Ti12CuNi3 (I4/mmm)

Ti12CuNi3 was built from Ti3Cu (P4/mmm) by replacing 75% of the Cu by Ni in an ordered pattern.

Method
We optimised the atoms and lattice with plane-wave r2SCAN in our DFT code, keeping the symmetry. We then ran the hybrid HSE06 (our DFT code) on the result. For comparison we relaxed it with PBEsol (our DFT code) and the machine-learned potential PET-OMat-S.

Computing times, on virtual CPUs of a shared AMD EPYC server
Method | k-points | One run
r2SCAN (our DFT code) | 6×6×6 | 1.9 min on 1 CPU
r2SCAN (VASP) | 6×6×6 | not given
PBEsol (our DFT code) | 6×6×6 | 72 s on 1 CPU
r2SCAN+rVV10 (our DFT code) | 6×6×6 | 1.9 min on 1 CPU
HSE06 (our DFT code) | 6×6×6 | 99 s on 12 CPUs
PET-OMat-S | n/a | under 1 s on 1 CPU
PBEsol+DMFT (w2dynamics) | 6×6×6 | not given
One run is the wall time to compute the 16-atom cell from scratch, at fixed geometry with those k-points, plus any analysis of its bands, orbitals and charges, which differs between methods. DMFT's k-points and times are for primitive cells, which can have fewer atoms, and one run covers its bands and all the iterations of its loop.

The properties listed below are for a state with no moment on Ni. HSE06 tends to make a metal's bands too wide and its moments too large, so a GGA is often nearer to measurement. The density of states is a broadened average over interpolated bands, and can be 20% or more from the value at the Fermi level itself.

Properties
Property | Method and value
Formation energy (eV/atom) | r2SCAN gives −0.147, PBEsol gives −0.171, PET-OMat-S gives −0.167
Volume per atom (Å³) | r2SCAN gives 15.27, PBEsol gives 14.83, PET-OMat-S gives 15.39
Bulk modulus (GPa) | PBEsol gives 137, PET-OMat-S gives 122
Density of states within 0.4 eV of E_F (states/eV per atom) | r2SCAN gives 1.13, HSE06 gives 0.84, PBEsol gives 1.13
Shear modulus (GPa) | PBEsol gives 52, PET-OMat-S gives 47
Debye temperature from elasticity (K) | PBEsol gives 411, PET-OMat-S gives 391

It has no band gap in r2SCAN, and the states at the Fermi level are mainly Ti d. It has none in HSE06 either. Dynamical mean-field theory (PBEsol+DMFT in w2dynamics; U = 8.5 eV and J = 0.93 eV on Ni d; U = 3.7 eV and J = 0.57 eV on Ti d) describes the paramagnet at 600 K. Such results depend on U and J. The paramagnet is a Fermi liquid. It has a mass enhancement of 1.2 and no large unscreened d moment.

Stability
At 0 K, PBEsol finds no imaginary vibration at the zone centre. Its r2SCAN energy of mixing from Ti3Cu and Ti3Ni in the P4/mmm structure is +8 meV/atom.

Structure
The crystal is tetragonal, I4/mmm (No. 139), with a = 5.915 Å, c = 13.962 Å. Its sites are Ti 4e (0, 0, 0.2506), 4d (0, 1/2, 1/4), 16m (0.248, 0.248, 0.1124); Ni 2a (0, 0, 0), 4c (0, 1/2, 0); Cu 2b (0, 0, 1/2).